Relaxed structures: Sr2SnS3

In Sr2SnS3, a fraction x of the Sn atoms was replaced by Pb. Every composition used one cell of 12 atoms with 2 of these sites, and the atoms and the lattice relaxed.

Sr2SnS3 (C2/c), relaxed in r2SCAN (VASP):
{"group": "C2/c", "cell": {"a": 7.338, "b": 12.69, "c": 7.333, "beta": 109.52}, "sites": [["S", "4c", 0.25, 0.25, 0], ["S", "8f", 0.2465, 0.4183, 0.5], ["Sn", "4e", 0, 0.4167, 0.75], ["Sr", "4e", 0, 0.0837, 0.75], ["Sr", "4e", 0, 0.2516, 0.25]]}

Sr2SnS3 (C2/c), relaxed in LDA (GPAW):
{"group": "C2/c", "cell": {"a": 7.182, "b": 12.414, "c": 7.17, "beta": 109.51}, "sites": [["S", "4c", 0.25, 0.25, 0], ["S", "8f", 0.2463, 0.4183, 0.4999], ["Sn", "4e", 0, 0.4159, 0.75], ["Sr", "4e", 0, 0.0835, 0.75], ["Sr", "4e", 0, 0.2513, 0.25]]}

Sr2SnS3 (C2/c), relaxed in SCAN+rVV10 (VASP):
{"group": "C2/c", "cell": {"a": 7.305, "b": 12.634, "c": 7.309, "beta": 109.51}, "sites": [["S", "4c", 0.25, 0.25, 0], ["S", "8f", 0.2467, 0.4181, 0.4998], ["Sn", "4e", 0, 0.4163, 0.75], ["Sr", "4e", 0, 0.0836, 0.75], ["Sr", "4e", 0, 0.2515, 0.25]]}

Sr4SnPbS6 (C2), relaxed in PBEsol (VASP):
{"group": "C2", "cell": {"a": 7.282, "b": 12.586, "c": 7.27, "beta": 109.52}, "sites": [["Pb", "2b", 0, 0.1664, 0.5], ["S", "4c", 0.2461, 0.8361, 0.2462], ["S", "4c", 0.2488, 0.9997, 0.7521], ["S", "4c", 0.25, 0.1655, 0.2487], ["Sn", "2a", 0, 0.9985, 0], ["Sr", "2a", 0, 0.331, 0], ["Sr", "2a", 0, 0.6667, 0], ["Sr", "2b", 0, 0.5, 0.5], ["Sr", "2b", 0, 0.8349, 0.5]]}

Sr4SnPbS6 (C2), relaxed in LDA (GPAW):
{"group": "C2", "cell": {"a": 7.205, "b": 12.451, "c": 7.191, "beta": 109.51}, "sites": [["Pb", "2b", 0, 0.1669, 0.5], ["S", "4c", 0.2462, 0.836, 0.2464], ["S", "4c", 0.2489, 0.9997, 0.7522], ["S", "4c", 0.2498, 0.1653, 0.2485], ["Sn", "2a", 0, 0.9987, 0], ["Sr", "2a", 0, 0.3312, 0], ["Sr", "2a", 0, 0.6666, 0], ["Sr", "2b", 0, 0.4999, 0.5], ["Sr", "2b", 0, 0.8348, 0.5]]}

Sr4SnPbS6 (C2), relaxed in SCAN+rVV10 (VASP):
{"group": "C2", "cell": {"a": 7.332, "b": 12.686, "c": 7.325, "beta": 109.5}, "sites": [["Pb", "2b", 0, 0.1635, 0.5], ["S", "4c", 0.2438, 0.8377, 0.2432], ["S", "4c", 0.2476, 0.6673, 0.748], ["S", "4c", 0.2486, 0.0001, 0.7508], ["Sn", "2a", 0, 0.9938, 0], ["Sr", "2a", 0, 0.33, 0], ["Sr", "2a", 0, 0.6666, 0], ["Sr", "2b", 0, 0.501, 0.5], ["Sr", "2b", 0, 0.8349, 0.5]]}

Sr2PbS3 (C2/c), relaxed in PBEsol (VASP):
{"group": "C2/c", "cell": {"a": 7.305, "b": 12.629, "c": 7.294, "beta": 109.51}, "sites": [["Pb", "4e", 0, 0.4165, 0.75], ["S", "4c", 0.25, 0.25, 0], ["S", "8f", 0.248, 0.0837, 0.4996], ["Sr", "4e", 0, 0.0834, 0.75], ["Sr", "4e", 0, 0.2522, 0.25]]}

Sr2PbS3 (C2/c), relaxed in LDA (GPAW):
{"group": "C2/c", "cell": {"a": 7.228, "b": 12.494, "c": 7.215, "beta": 109.51}, "sites": [["Pb", "4e", 0, 0.4164, 0.75], ["S", "4c", 0.25, 0.25, 0], ["S", "8f", 0.248, 0.0837, 0.4995], ["Sr", "4e", 0, 0.0834, 0.75], ["Sr", "4e", 0, 0.2521, 0.25]]}
